Relaxed structures: TaWGe2Si2

In TaWGe2Si2, every Ta atom was replaced by V, Nb or Mo. Each began in the structure of TaWGe2Si2, and the atoms and the lattice relaxed within its symmetry.

TaWGe2Si2 (C2/m), relaxed in r2SCAN (our DFT code):
{"group": "C2/m", "cell": {"a": 8.78, "b": 3.299, "c": 6.591, "beta": 112.06}, "sites": [["Ge", "4i", 0.1653, 0.5, 0.3318], ["Si", "4i", 0.1639, 0.5, 0.8324], ["Ta", "2a", 0, 0, 0], ["W", "2c", 0, 0, 0.5]]}

TaWGe2Si2 (C2/m), relaxed in r2SCAN+D3(BJ)+SOC (our DFT code):
{"group": "C2/m", "cell": {"a": 8.739, "b": 3.281, "c": 6.558, "beta": 112.05}, "sites": [["Ge", "4i", 0.1656, 0.5, 0.3316], ["Si", "4i", 0.1642, 0.5, 0.8329], ["Ta", "2a", 0, 0, 0], ["W", "2c", 0, 0, 0.5]]}

TaWGe2Si2 (C2/m), relaxed in HSE06 (our DFT code):
{"group": "C2/m", "cell": {"a": 8.773, "b": 3.295, "c": 6.572, "beta": 111.99}, "sites": [["Ge", "4i", 0.1654, 0.5, 0.3323], ["Si", "4i", 0.1639, 0.5, 0.8316], ["Ta", "2a", 0, 0, 0], ["W", "2c", 0, 0, 0.5]]}

TaWGe2Si2 (C2/m), relaxed in HISS (our DFT code):
{"group": "C2/m", "cell": {"a": 8.73, "b": 3.28, "c": 6.542, "beta": 112.0}, "sites": [["Ge", "4i", 0.1655, 0.5, 0.3325], ["Si", "4i", 0.164, 0.5, 0.8315], ["Ta", "2a", 0, 0, 0], ["W", "2c", 0, 0, 0.5]]}

TaWGe2Si2 (C2/m), relaxed in LDA (SIESTA):
{"group": "C2/m", "cell": {"a": 8.743, "b": 3.266, "c": 6.536, "beta": 111.95}, "sites": [["Ge", "4i", 0.1652, 0.5, 0.3312], ["Si", "4i", 0.1639, 0.5, 0.8329], ["Ta", "2a", 0, 0, 0], ["W", "2c", 0, 0, 0.5]]}

VWGe2Si2 (C2/m), relaxed in PBEsol (our DFT code):
{"group": "C2/m", "cell": {"a": 8.614, "b": 3.214, "c": 6.422, "beta": 112.08}, "sites": [["Ge", "4i", 0.1636, 0.5, 0.3209], ["Si", "4i", 0.1627, 0.5, 0.8413], ["V", "2a", 0, 0, 0], ["W", "2c", 0, 0, 0.5]]}

VWGe2Si2 (C2/m), relaxed in r2SCAN+D3(BJ)+SOC (our DFT code):
{"group": "C2/m", "cell": {"a": 8.571, "b": 3.209, "c": 6.413, "beta": 112.15}, "sites": [["Ge", "4i", 0.1636, 0.5, 0.3204], ["Si", "4i", 0.163, 0.5, 0.842], ["V", "2a", 0, 0, 0], ["W", "2c", 0, 0, 0.5]]}

VWGe2Si2 (C2/m), relaxed in HSE06 (our DFT code):
{"group": "C2/m", "cell": {"a": 8.6, "b": 3.218, "c": 6.419, "beta": 112.08}, "sites": [["Ge", "4i", 0.1636, 0.5, 0.3204], ["Si", "4i", 0.1617, 0.5, 0.8419], ["V", "2a", 0, 0, 0], ["W", "2c", 0, 0, 0.5]]}

VWGe2Si2 (C2/m), relaxed in HISS (our DFT code):
{"group": "C2/m", "cell": {"a": 8.548, "b": 3.201, "c": 6.379, "beta": 112.02}, "sites": [["Ge", "4i", 0.1638, 0.5, 0.3197], ["Si", "4i", 0.1611, 0.5, 0.8429], ["V", "2a", 0, 0, 0], ["W", "2c", 0, 0, 0.5]]}

NbWGe2Si2 (C2/m), relaxed in r2SCAN (our DFT code):
{"group": "C2/m", "cell": {"a": 8.805, "b": 3.3, "c": 6.598, "beta": 112.05}, "sites": [["Ge", "4i", 0.1652, 0.5, 0.3312], ["Nb", "2a", 0, 0, 0], ["Si", "4i", 0.1634, 0.5, 0.8315], ["W", "2c", 0, 0, 0.5]]}

NbWGe2Si2 (C2/m), relaxed in PBEsol (our DFT code):
{"group": "C2/m", "cell": {"a": 8.794, "b": 3.282, "c": 6.563, "beta": 111.95}, "sites": [["Ge", "4i", 0.1654, 0.5, 0.331], ["Nb", "2a", 0, 0, 0], ["Si", "4i", 0.1639, 0.5, 0.8322], ["W", "2c", 0, 0, 0.5]]}

NbWGe2Si2 (C2/m), relaxed in r2SCAN+D3(BJ)+SOC (our DFT code):
{"group": "C2/m", "cell": {"a": 8.764, "b": 3.282, "c": 6.564, "beta": 112.04}, "sites": [["Ge", "4i", 0.1656, 0.5, 0.3311], ["Nb", "2a", 0, 0, 0], ["Si", "4i", 0.1638, 0.5, 0.8322], ["W", "2c", 0, 0, 0.5]]}

NbWGe2Si2 (C2/m), relaxed in HSE06 (our DFT code):
{"group": "C2/m", "cell": {"a": 8.787, "b": 3.292, "c": 6.571, "beta": 111.98}, "sites": [["Ge", "4i", 0.1652, 0.5, 0.3313], ["Nb", "2a", 0, 0, 0], ["Si", "4i", 0.1634, 0.5, 0.8314], ["W", "2c", 0, 0, 0.5]]}

NbWGe2Si2 (C2/m), relaxed in HISS (our DFT code):
{"group": "C2/m", "cell": {"a": 8.745, "b": 3.277, "c": 6.544, "beta": 111.99}, "sites": [["Ge", "4i", 0.1654, 0.5, 0.3316], ["Nb", "2a", 0, 0, 0], ["Si", "4i", 0.1635, 0.5, 0.8312], ["W", "2c", 0, 0, 0.5]]}

MoWGe2Si2 (C2/m), relaxed in r2SCAN (our DFT code):
{"group": "C2/m", "cell": {"a": 8.637, "b": 3.263, "c": 6.534, "beta": 112.25}, "sites": [["Ge", "4i", 0.1644, 0.5, 0.3279], ["Mo", "2a", 0, 0, 0], ["Si", "4i", 0.1623, 0.5, 0.835], ["W", "2c", 0, 0, 0.5]]}

MoWGe2Si2 (C2/m), relaxed in r2SCAN+D3(BJ)+SOC (our DFT code):
{"group": "C2/m", "cell": {"a": 8.598, "b": 3.246, "c": 6.501, "beta": 112.23}, "sites": [["Ge", "4i", 0.1647, 0.5, 0.3279], ["Mo", "2a", 0, 0, 0], ["Si", "4i", 0.1627, 0.5, 0.8352], ["W", "2c", 0, 0, 0.5]]}

MoWGe2Si2 (C2/m), relaxed in HSE06 (our DFT code):
{"group": "C2/m", "cell": {"a": 8.617, "b": 3.253, "c": 6.512, "beta": 112.22}, "sites": [["Ge", "4i", 0.1642, 0.5, 0.3277], ["Mo", "2a", 0, 0, 0], ["Si", "4i", 0.1618, 0.5, 0.8349], ["W", "2c", 0, 0, 0.5]]}

MoWGe2Si2 (C2/m), relaxed in HISS (our DFT code):
{"group": "C2/m", "cell": {"a": 8.57, "b": 3.239, "c": 6.483, "beta": 112.24}, "sites": [["Ge", "4i", 0.1641, 0.5, 0.3276], ["Mo", "2a", 0, 0, 0], ["Si", "4i", 0.1617, 0.5, 0.8349], ["W", "2c", 0, 0, 0.5]]}

MoWGe2Si2 (C2/m), relaxed in LDA (SIESTA):
{"group": "C2/m", "cell": {"a": 8.625, "b": 3.237, "c": 6.482, "beta": 112.11}, "sites": [["Ge", "4i", 0.1648, 0.5, 0.328], ["Mo", "2a", 0, 0, 0], ["Si", "4i", 0.1627, 0.5, 0.8353], ["W", "2c", 0, 0, 0.5]]}

VWGe2Si2 (C2/m), held on the lattice of TaWGe2Si2, relaxed in r2SCAN (our DFT code):
{"group": "C2/m", "cell": {"a": 8.78, "b": 3.298, "c": 6.591, "beta": 112.06}, "sites": [["Ge", "4i", 0.1625, 0.5, 0.3212], ["Si", "4i", 0.1613, 0.5, 0.8395], ["V", "2a", 0, 0, 0], ["W", "2c", 0, 0, 0.5]]}

VWGe2Si2 (C2/m), held on the lattice of TaWGe2Si2, relaxed in PBEsol (our DFT code):
{"group": "C2/m", "cell": {"a": 8.776, "b": 3.283, "c": 6.562, "beta": 111.97}, "sites": [["Ge", "4i", 0.1629, 0.5, 0.3215], ["Si", "4i", 0.1615, 0.5, 0.8396], ["V", "2a", 0, 0, 0], ["W", "2c", 0, 0, 0.5]]}

VWGe2Si2 (C2/m), held on the lattice of TaWGe2Si2, relaxed in r2SCAN+D3(BJ)+SOC (our DFT code):
{"group": "C2/m", "cell": {"a": 8.739, "b": 3.281, "c": 6.557, "beta": 112.04}, "sites": [["Ge", "4i", 0.1627, 0.5, 0.3209], ["Si", "4i", 0.1617, 0.5, 0.8402], ["V", "2a", 0, 0, 0], ["W", "2c", 0, 0, 0.5]]}

VWGe2Si2 (C2/m), held on the lattice of TaWGe2Si2, relaxed in HSE06 (our DFT code):
{"group": "C2/m", "cell": {"a": 8.772, "b": 3.295, "c": 6.572, "beta": 111.99}, "sites": [["Ge", "4i", 0.1628, 0.5, 0.3211], ["Si", "4i", 0.1603, 0.5, 0.84], ["V", "2a", 0, 0, 0], ["W", "2c", 0, 0, 0.5]]}

VWGe2Si2 (C2/m), held on the lattice of TaWGe2Si2, relaxed in HISS (our DFT code):
{"group": "C2/m", "cell": {"a": 8.728, "b": 3.281, "c": 6.542, "beta": 111.98}, "sites": [["Ge", "4i", 0.1631, 0.5, 0.3206], ["Si", "4i", 0.1595, 0.5, 0.8412], ["V", "2a", 0, 0, 0], ["W", "2c", 0, 0, 0.5]]}
